Relaxed structures: LaGd3O6

In LaGd3O6, every Gd atom was replaced by Ga or Y. Each began in the structure of LaGd3O6, and the atoms and the lattice relaxed within its symmetry.

LaY3O6 (Pm), relaxed in PBE:
{"group": "Pm", "cell": {"a": 5.96, "b": 3.709, "c": 6.567, "beta": 90.83}, "sites": [["La", "1a", 0.2336, 0, 0.6576], ["O", "1a", 0.3635, 0, 0.3259], ["O", "1a", 0.6707, 0, 0.6676], ["O", "1a", 0.99, 0, 0.0174], ["O", "1b", 0.0105, 0.5, 0.4697], ["O", "1b", 0.3567, 0.5, 0.8438], ["O", "1b", 0.6424, 0.5, 0.1688], ["Y", "1a", 0.7483, 0, 0.3298], ["Y", "1b", 0.2473, 0.5, 0.1692], ["Y", "1b", 0.737, 0.5, 0.8501]]}
